Relaxed structures: AgMnSnSe4

In AgMnSnSe4, every Mn atom was replaced by Fe or Ga. Each began in the structure of AgMnSnSe4, and the atoms and the lattice relaxed within its symmetry.

AgMnSnSe4 (Imma), spin-polarized, relaxed in PBEsol:
{"group": "Imma", "cell": {"a": 7.502, "b": 7.799, "c": 10.946}, "sites": [["Ag", "4e", 0, 0.25, 0.6377], ["Mn", "4c", 0.25, 0.25, 0.25], ["Se", "8h", 0, 0.0356, 0.2476], ["Se", "8i", 0.2476, 0.25, 0.4722], ["Sn", "4a", 0, 0, 0]]}

AgMnSnSe4 (Imma), spin-polarized, relaxed in r2SCAN (doubtful):
{"group": "Imma", "cell": {"a": 7.794, "b": 8.004, "c": 10.916}, "sites": [["Ag", "4e", 0, 0.25, 0.3584], ["Mn", "4d", 0.25, 0.25, 0.75], ["Se", "8h", 0, 0.0304, 0.7548], ["Se", "8i", 0.2397, 0.25, 0.9883], ["Sn", "4a", 0, 0, 0]]}

AgMnSnSe4 (Imma), spin-polarized, relaxed in HSE06 (doubtful):
{"group": "Imma", "cell": {"a": 7.898, "b": 8.08, "c": 10.789}, "sites": [["Ag", "4e", 0, 0.25, 0.3602], ["Mn", "4d", 0.25, 0.25, 0.75], ["Se", "8h", 0, 0.0288, 0.7555], ["Se", "8i", 0.2345, 0.25, 0.9901], ["Sn", "4a", 0, 0, 0]]}

AgFeSnSe4 (Imma), spin-polarized, relaxed in r2SCAN:
{"group": "Imma", "cell": {"a": 7.506, "b": 7.86, "c": 10.87}, "sites": [["Ag", "4e", 0, 0.25, 0.6432], ["Fe", "4c", 0.25, 0.25, 0.25], ["Se", "8h", 0, 0.0419, 0.2473], ["Se", "8i", 0.2479, 0.25, 0.0246], ["Sn", "4a", 0, 0, 0]]}

AgFeSnSe4 (Imma), spin-polarized, relaxed in HSE06:
{"group": "Imma", "cell": {"a": 7.555, "b": 7.846, "c": 10.844}, "sites": [["Ag", "4e", 0, 0.25, 0.3596], ["Fe", "4d", 0.25, 0.25, 0.75], ["Se", "8h", 0, 0.0414, 0.7538], ["Se", "8i", 0.2439, 0.25, 0.977], ["Sn", "4a", 0, 0, 0]]}

AgGaSnSe4 (Imma), relaxed in r2SCAN:
{"group": "Imma", "cell": {"a": 7.741, "b": 7.946, "c": 11.141}, "sites": [["Ag", "4e", 0, 0.25, 0.6408], ["Ga", "4c", 0.25, 0.25, 0.25], ["Se", "8h", 0, 0.029, 0.2423], ["Se", "8i", 0.2409, 0.25, 0.0115], ["Sn", "4a", 0, 0, 0]]}

AgGaSnSe4 (Imma), relaxed in HSE06:
{"group": "Imma", "cell": {"a": 7.747, "b": 7.935, "c": 11.136}, "sites": [["Ag", "4e", 0, 0.25, 0.6398], ["Ga", "4c", 0.25, 0.25, 0.25], ["Se", "8h", 0, 0.0297, 0.2412], ["Se", "8i", 0.2389, 0.25, 0.012], ["Sn", "4a", 0, 0, 0]]}
